Relaxed structures: La2Ti2O7

In La2Ti2O7, every Ti atom was replaced by Si or Hf. Each began in the structure of La2Ti2O7, and the atoms and the lattice relaxed within its symmetry.

La2Ti2O7 (C2/m), relaxed in vdW-DF3-opt2 (Quantum ESPRESSO):
{"group": "C2/m", "cell": {"a": 7.504, "b": 9.53, "c": 5.155, "beta": 100.87}, "sites": [["La", "4g", 0, 0.299, 0], ["O", "2c", 0, 0, 0.5], ["O", "4i", 0.1041, 0.5, 0.2726], ["O", "8j", 0.2454, 0.1566, 0.2243], ["Ti", "4i", 0.2302, 0, 0.4205]]}

La2Ti2O7 (C2/m), relaxed in LDA+U (VASP):
{"group": "C2/m", "cell": {"a": 7.268, "b": 9.537, "c": 5.2, "beta": 100.64}, "sites": [["La", "4g", 0, 0.3014, 0], ["O", "2c", 0, 0, 0.5], ["O", "4i", 0.0891, 0.5, 0.2752], ["O", "8j", 0.2422, 0.1589, 0.2192], ["Ti", "4i", 0.238, 0, 0.4162]]}

La2Ti2O7 (C2/m), relaxed in r2SCAN+D3(BJ)-ATM (our DFT code):
{"group": "C2/m", "cell": {"a": 7.489, "b": 9.514, "c": 5.143, "beta": 100.87}, "sites": [["La", "4g", 0, 0.2989, 0], ["O", "2c", 0, 0, 0.5], ["O", "4i", 0.1044, 0.5, 0.2732], ["O", "8j", 0.245, 0.1561, 0.2242], ["Ti", "4i", 0.2301, 0, 0.4204]]}

La2Ti2O7 (C2/m), relaxed in M06-SX (VASP):
{"group": "C2/m", "cell": {"a": 7.567, "b": 9.468, "c": 5.125, "beta": 100.59}, "sites": [["La", "4g", 0, 0.2964, 0], ["O", "2c", 0, 0, 0.5], ["O", "4i", 0.1077, 0.5, 0.2713], ["O", "8j", 0.2471, 0.1559, 0.2279], ["Ti", "4i", 0.23, 0, 0.4241]]}

La2Ti2O7 (C2/m), relaxed in PBEsol+U (SIESTA):
{"group": "C2/m", "cell": {"a": 7.35, "b": 9.676, "c": 5.238, "beta": 101.03}, "sites": [["La", "4g", 0, 0.3025, 0], ["O", "2c", 0, 0, 0.5], ["O", "4i", 0.0921, 0.5, 0.2767], ["O", "8j", 0.2417, 0.1576, 0.2192], ["Ti", "4i", 0.2354, 0, 0.4146]]}

La2Si2O7 (C2/m), relaxed in vdW-DF3-opt2 (Quantum ESPRESSO):
{"group": "C2/m", "cell": {"a": 7.288, "b": 9.474, "c": 4.778, "beta": 100.65}, "sites": [["La", "4g", 0, 0.3016, 0], ["O", "2c", 0, 0, 0.5], ["O", "4i", 0.1338, 0.5, 0.2821], ["O", "8j", 0.2364, 0.1431, 0.2358], ["Si", "4i", 0.2133, 0, 0.4211]]}

La2Si2O7 (C2/m), relaxed in LDA+U (VASP):
{"group": "C2/m", "cell": {"a": 7.195, "b": 9.36, "c": 4.726, "beta": 100.66}, "sites": [["La", "4g", 0, 0.3014, 0], ["O", "2c", 0, 0, 0.5], ["O", "4i", 0.1316, 0.5, 0.2806], ["O", "8j", 0.2374, 0.1438, 0.2342], ["Si", "4i", 0.2144, 0, 0.4209]]}

La2Si2O7 (C2/m), relaxed in r2SCAN+D3(BJ)-ATM (our DFT code):
{"group": "C2/m", "cell": {"a": 7.262, "b": 9.459, "c": 4.758, "beta": 100.68}, "sites": [["La", "4g", 0, 0.302, 0], ["O", "2c", 0, 0, 0.5], ["O", "4i", 0.1354, 0.5, 0.2837], ["O", "8j", 0.2354, 0.142, 0.236], ["Si", "4i", 0.2122, 0, 0.4207]]}

La2Si2O7 (C2/m), relaxed in PBEsol+U (SIESTA):
{"group": "C2/m", "cell": {"a": 7.285, "b": 9.437, "c": 4.738, "beta": 100.62}, "sites": [["La", "4g", 0, 0.3004, 0], ["O", "2c", 0, 0, 0.5], ["O", "4i", 0.1316, 0.5, 0.2789], ["O", "8j", 0.2384, 0.1445, 0.236], ["Si", "4i", 0.2148, 0, 0.4213]]}

La2Hf2O7 (C2/m), relaxed in r2SCAN (our DFT code):
{"group": "C2/m", "cell": {"a": 7.123, "b": 10.093, "c": 5.624, "beta": 100.79}, "sites": [["Hf", "4i", 0.2476, 0.5, 0.5995], ["La", "4g", 0, 0.308, 0], ["O", "2c", 0, 0, 0.5], ["O", "4i", 0.0593, 0.5, 0.2828], ["O", "8j", 0.2312, 0.1626, 0.2051]]}

La2Hf2O7 (C2/m), relaxed in vdW-DF3-opt2 (Quantum ESPRESSO):
{"group": "C2/m", "cell": {"a": 7.153, "b": 10.025, "c": 5.608, "beta": 100.48}, "sites": [["Hf", "4i", 0.2474, 0.5, 0.5966], ["La", "4g", 0, 0.3071, 0], ["O", "2c", 0, 0, 0.5], ["O", "4i", 0.06, 0.5, 0.281], ["O", "8j", 0.233, 0.1637, 0.2081]]}

La2Hf2O7 (C2/m), relaxed in LDA+U (VASP):
{"group": "C2/m", "cell": {"a": 7.033, "b": 9.905, "c": 5.547, "beta": 100.37}, "sites": [["Hf", "4i", 0.2449, 0.5, 0.5976], ["La", "4g", 0, 0.3073, 0], ["O", "2c", 0, 0, 0.5], ["O", "4i", 0.0554, 0.5, 0.2809], ["O", "8j", 0.2322, 0.1643, 0.2064]]}

La2Hf2O7 (C2/m), relaxed in r2SCAN+D3(BJ)-ATM (our DFT code):
{"group": "C2/m", "cell": {"a": 7.128, "b": 10.039, "c": 5.609, "beta": 100.59}, "sites": [["Hf", "4i", 0.247, 0.5, 0.5979], ["La", "4g", 0, 0.3072, 0], ["O", "2c", 0, 0, 0.5], ["O", "4i", 0.0591, 0.5, 0.2819], ["O", "8j", 0.2321, 0.1633, 0.2068]]}

La2Hf2O7 (C2/m), relaxed in M06-SX (VASP):
{"group": "C2/m", "cell": {"a": 7.155, "b": 10.079, "c": 5.599, "beta": 100.73}, "sites": [["Hf", "4i", 0.2482, 0.5, 0.5973], ["La", "4g", 0, 0.3067, 0], ["O", "2c", 0, 0, 0.5], ["O", "4i", 0.0609, 0.5, 0.2833], ["O", "8j", 0.2326, 0.1621, 0.2079]]}

La2Hf2O7 (C2/m), relaxed in HSE06 (VASP):
{"group": "C2/m", "cell": {"a": 7.055, "b": 10.11, "c": 5.624, "beta": 100.97}, "sites": [["Hf", "4i", 0.2476, 0.5, 0.6022], ["La", "4g", 0, 0.309, 0], ["O", "2c", 0, 0, 0.5], ["O", "4i", 0.0585, 0.5, 0.2847], ["O", "8j", 0.2295, 0.1616, 0.2029]]}

La2Hf2O7 (C2/m), relaxed in PBEsol+U (SIESTA):
{"group": "C2/m", "cell": {"a": 7.106, "b": 10.043, "c": 5.594, "beta": 100.66}, "sites": [["Hf", "4i", 0.2469, 0.5, 0.5982], ["La", "4g", 0, 0.308, 0], ["O", "2c", 0, 0, 0.5], ["O", "4i", 0.0573, 0.5, 0.2812], ["O", "8j", 0.2324, 0.1636, 0.2069]]}

La2Si2O7 (C2/m), held on the lattice of La2Ti2O7, relaxed in r2SCAN (our DFT code):
{"group": "C2/m", "cell": {"a": 7.484, "b": 9.593, "c": 5.157, "beta": 101.18}, "sites": [["La", "4g", 0, 0.3068, 0], ["O", "2c", 0, 0, 0.5], ["O", "4i", 0.1421, 0.5, 0.3036], ["O", "8j", 0.2257, 0.1394, 0.2316], ["Si", "4i", 0.2061, 0, 0.4157]]}

La2Si2O7 (C2/m), held on the lattice of La2Ti2O7, relaxed in PBEsol (our DFT code):
{"group": "C2/m", "cell": {"a": 7.398, "b": 9.569, "c": 5.142, "beta": 101.23}, "sites": [["La", "4g", 0, 0.3077, 0], ["O", "2c", 0, 0, 0.5], ["O", "4i", 0.138, 0.5, 0.3018], ["O", "8j", 0.2276, 0.1405, 0.2286], ["Si", "4i", 0.2083, 0, 0.4143]]}

La2Si2O7 (C2/m), held on the lattice of La2Ti2O7, relaxed in vdW-DF3-opt2 (Quantum ESPRESSO):
{"group": "C2/m", "cell": {"a": 7.504, "b": 9.529, "c": 5.155, "beta": 100.86}, "sites": [["La", "4g", 0, 0.3057, 0], ["O", "2c", 0, 0, 0.5], ["O", "4i", 0.1405, 0.5, 0.3004], ["O", "8j", 0.2285, 0.1412, 0.2316], ["Si", "4i", 0.2081, 0, 0.4172]]}

La2Si2O7 (C2/m), held on the lattice of La2Ti2O7, relaxed in LDA+U (VASP):
{"group": "C2/m", "cell": {"a": 7.268, "b": 9.536, "c": 5.201, "beta": 100.63}, "sites": [["La", "4g", 0, 0.3086, 0], ["O", "2c", 0, 0, 0.5], ["O", "4i", 0.1363, 0.5, 0.3043], ["O", "8j", 0.2297, 0.1403, 0.2283], ["Si", "4i", 0.2109, 0, 0.4145]]}

La2Si2O7 (C2/m), held on the lattice of La2Ti2O7, relaxed in r2SCAN+D3(BJ)-ATM (our DFT code):
{"group": "C2/m", "cell": {"a": 7.489, "b": 9.514, "c": 5.143, "beta": 100.87}, "sites": [["La", "4g", 0, 0.3057, 0], ["O", "2c", 0, 0, 0.5], ["O", "4i", 0.1426, 0.5, 0.3027], ["O", "8j", 0.2268, 0.1402, 0.2323], ["Si", "4i", 0.2067, 0, 0.417]]}

La2Si2O7 (C2/m), held on the lattice of La2Ti2O7, relaxed in HSE06 (VASP):
{"group": "C2/m", "cell": {"a": 7.415, "b": 9.66, "c": 5.166, "beta": 101.7}, "sites": [["La", "4g", 0, 0.3085, 0], ["O", "2c", 0, 0, 0.5], ["O", "4i", 0.1401, 0.5, 0.3042], ["O", "8j", 0.2247, 0.1388, 0.2301], ["Si", "4i", 0.206, 0, 0.4137]]}

La2Si2O7 (C2/m), held on the lattice of La2Ti2O7, relaxed in PBEsol+U (SIESTA):
{"group": "C2/m", "cell": {"a": 7.35, "b": 9.675, "c": 5.238, "beta": 101.03}, "sites": [["La", "4g", 0, 0.3082, 0], ["O", "2c", 0, 0, 0.5], ["O", "4i", 0.1347, 0.5, 0.3025], ["O", "8j", 0.2302, 0.1404, 0.2284], ["Si", "4i", 0.2114, 0, 0.4141]]}
